Relaxed structures: SrCaSi4

In SrCaSi4, every Sr atom was replaced by Ba or La. Each began in the structure of SrCaSi4, and the atoms and the lattice relaxed within its symmetry.

SrCaSi4 (P-3m1), relaxed in PBEsol (our DFT code):
{"group": "P-3m1", "cell": {"a": 3.913, "c": 9.846}, "sites": [["Ca", "1b", 0, 0, 0.5], ["Si", "2d", "1/3", "2/3", 0.218], ["Si", "2d", "1/3", "2/3", 0.7008], ["Sr", "1a", 0, 0, 0]]}

SrCaSi4 (P-3m1), relaxed in LDA (VASP):
{"group": "P-3m1", "cell": {"a": 3.896, "c": 9.678}, "sites": [["Ca", "1b", 0, 0, 0.5], ["Si", "2d", "1/3", "2/3", 0.2187], ["Si", "2d", "1/3", "2/3", 0.7], ["Sr", "1a", 0, 0, 0]]}

SrCaSi4 (P-3m1), relaxed in r2SCAN-L (VASP):
{"group": "P-3m1", "cell": {"a": 3.914, "c": 10.067}, "sites": [["Ca", "1b", 0, 0, 0.5], ["Si", "2d", "1/3", "2/3", 0.2178], ["Si", "2d", "1/3", "2/3", 0.7002], ["Sr", "1a", 0, 0, 0]]}

BaCaSi4 (P-3m1), relaxed in r2SCAN (our DFT code):
{"group": "P-3m1", "cell": {"a": 3.975, "c": 10.237}, "sites": [["Ba", "1a", 0, 0, 0], ["Ca", "1b", 0, 0, 0.5], ["Si", "2d", "1/3", "2/3", 0.2294], ["Si", "2d", "1/3", "2/3", 0.6966]]}

BaCaSi4 (P-3m1), relaxed in PBEsol (our DFT code):
{"group": "P-3m1", "cell": {"a": 3.967, "c": 9.862}, "sites": [["Ba", "1a", 0, 0, 0], ["Ca", "1b", 0, 0, 0.5], ["Si", "2d", "1/3", "2/3", 0.2313], ["Si", "2d", "1/3", "2/3", 0.6983]]}

BaCaSi4 (P-3m1), relaxed in LDA (VASP):
{"group": "P-3m1", "cell": {"a": 3.945, "c": 9.746}, "sites": [["Ba", "1a", 0, 0, 0], ["Ca", "1b", 0, 0, 0.5], ["Si", "2d", "1/3", "2/3", 0.2322], ["Si", "2d", "1/3", "2/3", 0.697]]}

BaCaSi4 (P-3m1), relaxed in r2SCAN-L (VASP):
{"group": "P-3m1", "cell": {"a": 3.961, "c": 10.233}, "sites": [["Ba", "1a", 0, 0, 0], ["Ca", "1b", 0, 0, 0.5], ["Si", "2d", "1/3", "2/3", 0.2284], ["Si", "2d", "1/3", "2/3", 0.6953]]}

LaCaSi4 (P6/mmm), relaxed in r2SCAN (our DFT code):
{"group": "P6/mmm", "cell": {"a": 4.09, "c": 8.676}, "sites": [["Ca", "1b", 0, 0, 0.5], ["La", "1a", 0, 0, 0], ["Si", "4h", "1/3", "2/3", 0.2569]]}

LaCaSi4 (P6/mmm), relaxed in PBEsol (our DFT code):
{"group": "P6/mmm", "cell": {"a": 4.083, "c": 8.421}, "sites": [["Ca", "1b", 0, 0, 0.5], ["La", "1a", 0, 0, 0], ["Si", "4h", "1/3", "2/3", 0.2567]]}

LaCaSi4 (P6/mmm), relaxed in LDA (VASP):
{"group": "P6/mmm", "cell": {"a": 4.059, "c": 8.338}, "sites": [["Ca", "1b", 0, 0, 0.5], ["La", "1a", 0, 0, 0], ["Si", "4h", "1/3", "2/3", 0.2579]]}

LaCaSi4 (P6/mmm), relaxed in r2SCAN-L (VASP):
{"group": "P6/mmm", "cell": {"a": 4.087, "c": 8.615}, "sites": [["Ca", "1b", 0, 0, 0.5], ["La", "1a", 0, 0, 0], ["Si", "4h", "1/3", "2/3", 0.2575]]}

LaCaSi4 (P-3m1), held on the lattice of SrCaSi4, relaxed in r2SCAN (our DFT code):
{"group": "P-3m1", "cell": {"a": 3.928, "c": 10.079}, "sites": [["Ca", "1b", 0, 0, 0.5], ["La", "1a", 0, 0, 0], ["Si", "2d", "1/3", "2/3", 0.2165], ["Si", "2d", "1/3", "2/3", 0.7132]]}

LaCaSi4 (P-3m1), held on the lattice of SrCaSi4, relaxed in PBEsol (our DFT code):
{"group": "P-3m1", "cell": {"a": 3.913, "c": 9.847}, "sites": [["Ca", "1b", 0, 0, 0.5], ["La", "1a", 0, 0, 0], ["Si", "2d", "1/3", "2/3", 0.2153], ["Si", "2d", "1/3", "2/3", 0.7136]]}

LaCaSi4 (P-3m1), held on the lattice of SrCaSi4, relaxed in LDA (VASP):
{"group": "P-3m1", "cell": {"a": 3.896, "c": 9.684}, "sites": [["Ca", "1b", 0, 0, 0.5], ["La", "1a", 0, 0, 0], ["Si", "2d", "1/3", "2/3", 0.2168], ["Si", "2d", "1/3", "2/3", 0.7118]]}

LaCaSi4 (P-3m1), held on the lattice of SrCaSi4, relaxed in r2SCAN-L (VASP):
{"group": "P-3m1", "cell": {"a": 3.914, "c": 10.067}, "sites": [["Ca", "1b", 0, 0, 0.5], ["La", "1a", 0, 0, 0], ["Si", "2d", "1/3", "2/3", 0.2162], ["Si", "2d", "1/3", "2/3", 0.7116]]}
